Relaxed structures: BaSr2Ca2O5

In BaSr2Ca2O5, every Ca atom was replaced by Mg or Cd. Each began in the structure of BaSr2Ca2O5, and the atoms and the lattice relaxed within its symmetry.

BaSr2Ca2O5 (C2/m), relaxed in TM (VASP):
{"group": "C2/m", "cell": {"a": 12.077, "b": 3.582, "c": 8.848, "beta": 119.45}, "sites": [["Ba", "2a", 0, 0, 0], ["Ca", "4i", 0.2, 0, 0.8023], ["O", "2c", 0, 0, 0.5], ["O", "4i", 0.1148, 0.5, 0.8954], ["O", "4i", 0.2089, 0, 0.3021], ["Sr", "4i", 0.0997, 0.5, 0.4045]]}

BaSr2Ca2O5 (C2/m), relaxed in HSE06 (our DFT code):
{"group": "C2/m", "cell": {"a": 12.046, "b": 3.574, "c": 8.836, "beta": 119.38}, "sites": [["Ba", "2a", 0, 0, 0], ["Ca", "4i", 0.1999, 0, 0.8033], ["O", "2c", 0, 0, 0.5], ["O", "4i", 0.1146, 0.5, 0.895], ["O", "4i", 0.2087, 0, 0.3022], ["Sr", "4i", 0.1003, 0.5, 0.4067]]}

BaSr2Ca2O5 (C2/m), relaxed in HISS+SOC (our DFT code):
{"group": "C2/m", "cell": {"a": 12.012, "b": 3.563, "c": 8.811, "beta": 119.39}, "sites": [["Ba", "2a", 0, 0, 0], ["Ca", "4i", 0.1997, 0, 0.8027], ["O", "2c", 0, 0, 0.5], ["O", "4i", 0.1145, 0.5, 0.8946], ["O", "4i", 0.2088, 0, 0.3024], ["Sr", "4i", 0.1002, 0.5, 0.4062]]}

BaSr2Ca2O5 (C2/m), relaxed in LDA (SIESTA):
{"group": "C2/m", "cell": {"a": 11.849, "b": 3.514, "c": 8.691, "beta": 119.35}, "sites": [["Ba", "2a", 0, 0, 0], ["Ca", "4i", 0.1998, 0, 0.8022], ["O", "2c", 0, 0, 0.5], ["O", "4i", 0.1156, 0.5, 0.895], ["O", "4i", 0.2095, 0, 0.3028], ["Sr", "4i", 0.0999, 0.5, 0.4049]]}

BaSr2Mg2O5 (C2/m), unstable to distortion according to a learned potential, relaxed in PBEsol (our DFT code):
{"group": "C2/m", "cell": {"a": 11.713, "b": 3.359, "c": 8.438, "beta": 118.1}, "sites": [["Ba", "2a", 0, 0, 0], ["Mg", "4i", 0.2096, 0, 0.8242], ["O", "2c", 0, 0, 0.5], ["O", "4i", 0.1287, 0.5, 0.9007], ["O", "4i", 0.2153, 0, 0.2903], ["Sr", "4i", 0.1011, 0.5, 0.4097]]}

BaSr2Mg2O5 (C2/m), unstable to distortion according to a learned potential, relaxed in TM (VASP):
{"group": "C2/m", "cell": {"a": 11.793, "b": 3.37, "c": 8.473, "beta": 118.18}, "sites": [["Ba", "2a", 0, 0, 0], ["Mg", "4i", 0.2097, 0, 0.8247], ["O", "2c", 0, 0, 0.5], ["O", "4i", 0.1297, 0.5, 0.901], ["O", "4i", 0.2163, 0, 0.2888], ["Sr", "4i", 0.1007, 0.5, 0.4078]]}

BaSr2Mg2O5 (C2/m), unstable to distortion according to a learned potential, relaxed in HSE06 (our DFT code):
{"group": "C2/m", "cell": {"a": 11.784, "b": 3.365, "c": 8.461, "beta": 117.82}, "sites": [["Ba", "2a", 0, 0, 0], ["Mg", "4i", 0.2116, 0, 0.8283], ["O", "2c", 0, 0, 0.5], ["O", "4i", 0.1304, 0.5, 0.9024], ["O", "4i", 0.2145, 0, 0.2888], ["Sr", "4i", 0.102, 0.5, 0.4125]]}

BaSr2Mg2O5 (C2/m), unstable to distortion according to a learned potential, relaxed in LDA (SIESTA):
{"group": "C2/m", "cell": {"a": 11.593, "b": 3.336, "c": 8.381, "beta": 118.36}, "sites": [["Ba", "2a", 0, 0, 0], ["Mg", "4i", 0.207, 0, 0.8197], ["O", "2c", 0, 0, 0.5], ["O", "4i", 0.1277, 0.5, 0.8987], ["O", "4i", 0.2165, 0, 0.292], ["Sr", "4i", 0.1003, 0.5, 0.4069]]}

BaSr2Cd2O5 (C2/m), relaxed in PBEsol (our DFT code):
{"group": "C2/m", "cell": {"a": 11.623, "b": 3.531, "c": 8.717, "beta": 118.02}, "sites": [["Ba", "2a", 0, 0, 0], ["Cd", "4i", 0.2014, 0, 0.8027], ["O", "2c", 0, 0, 0.5], ["O", "4i", 0.1139, 0.5, 0.8898], ["O", "4i", 0.2075, 0, 0.3023], ["Sr", "4i", 0.0992, 0.5, 0.4072]]}

BaSr2Cd2O5 (C2/m), relaxed in TM (VASP):
{"group": "C2/m", "cell": {"a": 11.715, "b": 3.567, "c": 8.781, "beta": 118.28}, "sites": [["Ba", "2a", 0, 0, 0], ["Cd", "4i", 0.2023, 0, 0.8036], ["O", "2c", 0, 0, 0.5], ["O", "4i", 0.1145, 0.5, 0.8914], ["O", "4i", 0.2074, 0, 0.3024], ["Sr", "4i", 0.0986, 0.5, 0.4059]]}

BaSr2Cd2O5 (C2/m), relaxed in HSE06 (our DFT code):
{"group": "C2/m", "cell": {"a": 11.753, "b": 3.539, "c": 8.762, "beta": 118.15}, "sites": [["Ba", "2a", 0, 0, 0], ["Cd", "4i", 0.2011, 0, 0.804], ["O", "2c", 0, 0, 0.5], ["O", "4i", 0.1142, 0.5, 0.8899], ["O", "4i", 0.2081, 0, 0.301], ["Sr", "4i", 0.0997, 0.5, 0.4084]]}

BaSr2Cd2O5 (C2/m), relaxed in HISS+SOC (our DFT code):
{"group": "C2/m", "cell": {"a": 11.725, "b": 3.518, "c": 8.723, "beta": 118.23}, "sites": [["Ba", "2a", 0, 0, 0], ["Cd", "4i", 0.2008, 0, 0.8037], ["O", "2c", 0, 0, 0.5], ["O", "4i", 0.115, 0.5, 0.8899], ["O", "4i", 0.2089, 0, 0.3004], ["Sr", "4i", 0.0996, 0.5, 0.4077]]}

BaSr2Cd2O5 (C2/m), relaxed in LDA (SIESTA):
{"group": "C2/m", "cell": {"a": 11.481, "b": 3.499, "c": 8.625, "beta": 118.11}, "sites": [["Ba", "2a", 0, 0, 0], ["Cd", "4i", 0.2016, 0, 0.8023], ["O", "2c", 0, 0, 0.5], ["O", "4i", 0.1151, 0.5, 0.8907], ["O", "4i", 0.2084, 0, 0.3031], ["Sr", "4i", 0.0988, 0.5, 0.4057]]}
